Relaxed structures: W

In pure W, one W atom in 32 (14-fold site) was replaced by Co, Ga or As. All runs used one cell of 32 atoms, in which the atoms and the lattice relaxed.

Co substituting for W (14-fold site) in W (Pm-3n), 1 in 32, spin-polarized, relaxed in PBEsol:
{"group": "I-4m2", "cell": {"a": 10.041, "c": 10.02}, "sites": [["Co", "2a", 0, 0, 0], ["W", "2b", 0, 0, 0.5], ["W", "2c", 0, 0.5, 0.25], ["W", "2d", 0, 0.5, 0.75], ["W", "4e", 0, 0, 0.2463], ["W", "4f", 0, 0.5, 0.5009], ["W", "8i", 0, 0.2463, 0.8769], ["W", "8i", 0, 0.2499, 0.3754], ["W", "16j", 0.1249, 0.2502, 0.6254], ["W", "16j", 0.1252, 0.2494, 0.1256]]}

Co substituting for W (14-fold site) in W (Pm-3n), 1 in 32, spin-polarized, relaxed in r2SCAN (doubtful):
{"group": "I-4m2", "cell": {"a": 10.086, "c": 10.071}, "sites": [["Co", "2a", 0, 0, 0], ["W", "2b", 0, 0, 0.5], ["W", "2c", 0, 0.5, 0.25], ["W", "2d", 0, 0.5, 0.75], ["W", "4e", 0, 0, 0.2471], ["W", "4f", 0, 0.5, 0.5006], ["W", "8i", 0, 0.2464, 0.8767], ["W", "8i", 0, 0.2499, 0.3754], ["W", "16j", 0.1248, 0.2502, 0.6253], ["W", "16j", 0.1253, 0.2491, 0.1255]]}

Co substituting for W (14-fold site) in W (Pm-3n), 1 in 32, spin-polarized, relaxed in HSE06 (doubtful):
{"group": "I-4m2", "cell": {"a": 10.07, "c": 10.063}, "sites": [["Co", "2a", 0, 0, 0], ["W", "2b", 0, 0, 0.5], ["W", "2c", 0, 0.5, 0.25], ["W", "2d", 0, 0.5, 0.75], ["W", "4e", 0, 0, 0.248], ["W", "4f", 0, 0.5, 0.5002], ["W", "8i", 0, 0.2469, 0.8763], ["W", "8i", 0, 0.2499, 0.3753], ["W", "16j", 0.1247, 0.2503, 0.625], ["W", "16j", 0.1255, 0.2488, 0.1256]]}

Ga substituting for W (14-fold site) in W (Pm-3n), 1 in 32, relaxed in PBEsol:
{"group": "I-4m2", "cell": {"a": 10.055, "c": 10.057}, "sites": [["Ga", "2a", 0, 0, 0], ["W", "2b", 0, 0, 0.5], ["W", "2c", 0, 0.5, 0.25], ["W", "2d", 0, 0.5, 0.75], ["W", "4e", 0, 0, 0.2516], ["W", "4f", 0, 0.5, 0.5001], ["W", "8i", 0, 0.2488, 0.8753], ["W", "8i", 0, 0.2503, 0.3751], ["W", "16j", 0.1249, 0.2501, 0.6247], ["W", "16j", 0.1254, 0.25, 0.1246]]}

Ga substituting for W (14-fold site) in W (Pm-3n), 1 in 32, relaxed in r2SCAN:
{"group": "I-4m2", "cell": {"a": 10.095, "c": 10.103}, "sites": [["Ga", "2a", 0, 0, 0], ["W", "2b", 0, 0, 0.5], ["W", "2c", 0, 0.5, 0.25], ["W", "2d", 0, 0.5, 0.75], ["W", "4e", 0, 0, 0.252], ["W", "4f", 0, 0.5, 0.5001], ["W", "8i", 0, 0.2487, 0.8752], ["W", "8i", 0, 0.2503, 0.3752], ["W", "16j", 0.1249, 0.2502, 0.6247], ["W", "16j", 0.1254, 0.2497, 0.1246]]}

Ga substituting for W (14-fold site) in W (Pm-3n), 1 in 32, relaxed in HSE06:
{"group": "I-4m2", "cell": {"a": 10.073, "c": 10.092}, "sites": [["Ga", "2a", 0, 0, 0], ["W", "2b", 0, 0, 0.5], ["W", "2c", 0, 0.5, 0.25], ["W", "2d", 0, 0.5, 0.75], ["W", "4e", 0, 0, 0.2525], ["W", "4f", 0, 0.5, 0.5], ["W", "8i", 0, 0.2488, 0.8751], ["W", "8i", 0, 0.2503, 0.3753], ["W", "16j", 0.1249, 0.2503, 0.6246], ["W", "16j", 0.1255, 0.2496, 0.1245]]}

As substituting for W (14-fold site) in W (Pm-3n), 1 in 32, relaxed in PBEsol:
{"group": "I-4m2", "cell": {"a": 10.065, "c": 10.036}, "sites": [["As", "2a", 0, 0, 0], ["W", "2b", 0, 0, 0.5], ["W", "2c", 0, 0.5, 0.25], ["W", "2d", 0, 0.5, 0.75], ["W", "4e", 0, 0, 0.2475], ["W", "4f", 0, 0.5, 0.5005], ["W", "8i", 0, 0.2499, 0.8761], ["W", "8i", 0, 0.2499, 0.3747], ["W", "16j", 0.1248, 0.2494, 0.6252], ["W", "16j", 0.1257, 0.2528, 0.1242]]}

As substituting for W (14-fold site) in W (Pm-3n), 1 in 32, relaxed in r2SCAN:
{"group": "I-4m2", "cell": {"a": 10.107, "c": 10.08}, "sites": [["As", "2a", 0, 0, 0], ["W", "2b", 0, 0, 0.5], ["W", "2c", 0, 0.5, 0.25], ["W", "2d", 0, 0.5, 0.75], ["W", "4e", 0, 0, 0.2476], ["W", "4f", 0, 0.5, 0.5006], ["W", "8i", 0, 0.2498, 0.8761], ["W", "8i", 0, 0.2499, 0.3748], ["W", "16j", 0.1247, 0.2495, 0.6252], ["W", "16j", 0.1257, 0.2529, 0.1242]]}

As substituting for W (14-fold site) in W (Pm-3n), 1 in 32, relaxed in HSE06:
{"group": "I-4m2", "cell": {"a": 10.083, "c": 10.063}, "sites": [["As", "2a", 0, 0, 0], ["W", "2b", 0, 0, 0.5], ["W", "2c", 0, 0.5, 0.25], ["W", "2d", 0, 0.5, 0.75], ["W", "4e", 0, 0, 0.2478], ["W", "4f", 0, 0.5, 0.5006], ["W", "8i", 0, 0.2497, 0.8761], ["W", "8i", 0, 0.25, 0.3748], ["W", "16j", 0.1247, 0.2495, 0.6251], ["W", "16j", 0.1256, 0.2528, 0.1241]]}
